Relaxed structures: Cs2ReCl6

In Cs2ReCl6, one Re atom in 4 was replaced by Ga or W. All runs used one cell of 36 atoms, in which the atoms and the lattice relaxed.

Cs2ReCl6 (Fm-3m), spin-polarized, relaxed in r2SCAN (VASP):
{"group": "Fm-3m", "cell": {"a": 10.347}, "sites": [["Cl", "24e", 0, 0, 0.2294], ["Cs", "8c", 0.25, 0.25, 0.25], ["Re", "4a", 0, 0, 0]]}

Cs2ReCl6 (Fm-3m), spin-polarized, relaxed in PBEsol (GPAW):
{"group": "Fm-3m", "cell": {"a": 10.176}, "sites": [["Cl", "24e", 0, 0, 0.2312], ["Cs", "8c", 0.25, 0.25, 0.25], ["Re", "4a", 0, 0, 0]]}

Ga substituting for Re in Cs2ReCl6 (Fm-3m), 1 in 4, spin-polarized, relaxed in r2SCAN (VASP):
{"group": "Pm-3m", "cell": {"a": 10.33}, "sites": [["Cl", "6e", 0, 0, 0.2317], ["Cl", "6f", 0.228, 0.5, 0.5], ["Cl", "12h", 0, 0.2718, 0.5], ["Cs", "8g", 0.2415, 0.2415, 0.2415], ["Ga", "1a", 0, 0, 0], ["Re", "3c", 0, 0.5, 0.5]]}

Ga substituting for Re in Cs2ReCl6 (Fm-3m), 1 in 4, spin-polarized, relaxed in PBEsol (GPAW):
{"group": "Pm-3m", "cell": {"a": 10.167}, "sites": [["Cl", "6e", 0, 0, 0.235], ["Cl", "6f", 0.2298, 0.5, 0.5], ["Cl", "12h", 0, 0.27, 0.5], ["Cs", "8g", 0.2415, 0.2415, 0.2415], ["Ga", "1a", 0, 0, 0], ["Re", "3c", 0, 0.5, 0.5]]}

W substituting for Re in Cs2ReCl6 (Fm-3m), 1 in 4, spin-polarized, relaxed in r2SCAN (VASP):
{"group": "Pm-3m", "cell": {"a": 10.347}, "sites": [["Cl", "6e", 0, 0, 0.2312], ["Cl", "6f", 0.2295, 0.5, 0.5], ["Cl", "12h", 0, 0.2706, 0.5], ["Cs", "8g", 0.2504, 0.2504, 0.2504], ["Re", "3c", 0, 0.5, 0.5], ["W", "1a", 0, 0, 0]]}

W substituting for Re in Cs2ReCl6 (Fm-3m), 1 in 4, spin-polarized, relaxed in PBEsol (GPAW):
{"group": "Pm-3m", "cell": {"a": 10.177}, "sites": [["Cl", "6e", 0, 0, 0.2334], ["Cl", "6f", 0.2312, 0.5, 0.5], ["Cl", "12h", 0, 0.2689, 0.5], ["Cs", "8g", 0.25, 0.25, 0.25], ["Re", "3c", 0, 0.5, 0.5], ["W", "1a", 0, 0, 0]]}
